Crystal record: RuCu2Al3 (P4/mmm)

RuCu2Al3 was modelled from NiCu2Al3 (P4/mmm; itself made from AlCu by substitution) by replacing Ni by Ru.

Method
We optimised the atoms and lattice with plane-wave PBEsol in VASP, keeping the symmetry. For comparison we relaxed it with LDA (GPAW).

Computing times, on virtual CPUs of a shared Intel Xeon server
Method | k-points | One run
PBEsol (VASP) | 12×12×4 | not given
LDA (GPAW) | 12×12×4 | 2.4 min on 2 CPUs
One run is the wall time to compute the 6-atom cell from scratch, at fixed geometry with those k-points, plus any analysis of its bands, orbitals and charges, which differs between methods.

The thermal expansion is from quasi-harmonic theory to first order, for the perfect crystal. Against 85 measured crystals, PBEsol's mean coefficient was typically 8% off in insulators and 12% in metals, mostly too low, and one time in ten a quarter off or more. The phonons were computed in supercells, with k-meshes of their own and a smearing of 0.3 eV. The heat capacity is that of harmonic phonons and any free electrons at the static lattice, with the work of expansion. Against 97 measured crystals, PBEsol's heat capacity was typically 1.5% off, and one time in ten 5% or more.

Structure
The crystal is tetragonal (P4/mmm). Its primitive cell in POSCAR format:
RuCu2Al3
1.0
3.0125 0 0
0 3.0125 0
0 0 8.6235
Al Ru Cu
3 1 2
Direct
0 0 0
0 0 0.6602
0 0 0.3398
0.5 0.5 0.5
0.5 0.5 0.8329
0.5 0.5 0.1671

Properties
Formation energy (eV/atom): PBEsol gives −0.421, LDA gives −0.422
Volume per atom (Å³): PBEsol gives 13.04, LDA gives 12.68
Mean linear thermal expansion coefficient at 300 K (10⁻⁶/K): PBEsol gives 12.2
Heat capacity at constant pressure at 300 K (J/(K·mol of atoms)): PBEsol gives 23.1

It has no band gap in PBEsol.

Stability
At 0 K, PBEsol finds no imaginary vibration at the zone centre.